WMo5N6 (C2/m)

The starting structure is that of MoN (P6_3/mmc), with 1/6 of the Mo replaced by W in one ordered arrangement.

Structure relaxed by PBEsol in a DFT program. Relaxed separately: the machine-learned potential PET-OMAD-S.

Computing times, on virtual CPUs of a shared Intel Xeon (Granite Rapids) server
Method | k-points | One run
PBEsol | 12×6×12 | 3.1 min on 2 CPUs
r2SCAN | 12×6×12 | 2.8 min on 2 CPUs
PET-OMAD-S | n/a | under 1 s on 1 CPU
One run is the wall time to compute the 12-atom cell from scratch, at fixed geometry with those k-points, plus any analysis of its bands, orbitals and charges, which differs between methods.

A machine-learned potential finds that this structure, once disturbed, distorts and gains at least 10 meV per atom. The density of states is a broadened average over interpolated bands, and can be 20% or more from the value at the Fermi level itself. The k-mesh alone can make changes of about 3% in the density of states, so its trend here is hardly resolved.

Property | Method and value
Formation energy (eV/atom) | PBEsol gives −0.566, PET-OMAD-S gives −0.588
Volume per atom (Å³) | PBEsol gives 9.81, PET-OMAD-S gives 9.81
Bulk modulus (GPa) | PBEsol gives 387, PET-OMAD-S gives 349
Density of states within 0.4 eV of E_F (states/eV per atom) | PBEsol gives 0.46
Shear modulus (GPa) | PBEsol gives 244, PET-OMAD-S gives 203
Highest phonon at Γ (cm⁻¹) | PBEsol gives 633, PET-OMAD-S gives 629

It has no band gap in PBEsol, and the states at the Fermi level are mainly Mo d.

At 0 K, PBEsol finds no imaginary vibration at the zone centre, though PET-OMAD-S finds it unstable, with imaginary vibration in a supercell of 24 atoms (down to 159i cm⁻¹).

data_WMo5N6
_symmetry_space_group_name_H-M 'C2/m'
_symmetry_Int_Tables_number 12
_cell_length_a 14.715
_cell_length_b 2.827
_cell_length_c 5.658
_cell_angle_alpha 90
_cell_angle_beta 90.02
_cell_angle_gamma 90
loop_
_atom_site_label
_atom_site_fract_x
_atom_site_fract_y
_atom_site_fract_z
N1 0.1104 0 0.2484
N2 0.445 0 0.2481
N3 0.2223 0 0.7485
Mo1 0.3327 0 0.0001
Mo2 0.3332 0 0.5001
Mo3 0 0 0.5
W1 0 0 0